Crystal record: EuPb3Te4 (Pm-3m)

This crystal was built from PbTe (Fm-3m) by replacing 25% of the Pb by Eu in an ordered pattern.

Structure relaxed by PBE in the program VASP. Relaxed separately: the machine-learned potential SevenNet-0 and r2SCAN (VASP).

Computing times, on virtual CPUs of a shared server
Method | k-points | One run
PBE (VASP) | 4×4×4 | 2.6 min on 12 CPUs
r2SCAN (VASP) | 4×4×4 | 4.3 min on 16 CPUs
PBE0 (VASP) | 2×2×2 | 9.4 min on 4 CPUs
SevenNet-0 | n/a | under 1 s on 1 CPU
One run is the wall time to compute the 8-atom cell from scratch, at fixed geometry with those k-points, plus any analysis of its bands, orbitals and charges, which differs between methods.

PBE: Without U the 4f levels lie too near the Fermi level. r2SCAN: Without U the 4f levels lie too near the Fermi level. The spins were started parallel, and another order may lie lower.

Property | PBE | SevenNet-0 | r2SCAN
Formation energy (eV/atom) | −0.725 | −0.762 | −0.873
Bulk modulus (GPa) | n/a | 37 | n/a

At 0 K, SevenNet-0 finds no imaginary vibration in a supercell of 64 atoms.

data_EuPb3Te4
_symmetry_space_group_name_H-M 'Pm-3m'
_symmetry_Int_Tables_number 221
_cell_length_a 6.575
_cell_length_b 6.575
_cell_length_c 6.575
_cell_angle_alpha 90
_cell_angle_beta 90
_cell_angle_gamma 90
loop_
_atom_site_label
_atom_site_fract_x
_atom_site_fract_y
_atom_site_fract_z
Te1 0 0 0
Te2 0 0.5 0.5
Eu1 0.5 0.5 0.5
Pb1 0 0 0.5

Eu has 6 Te at 3.29 Å.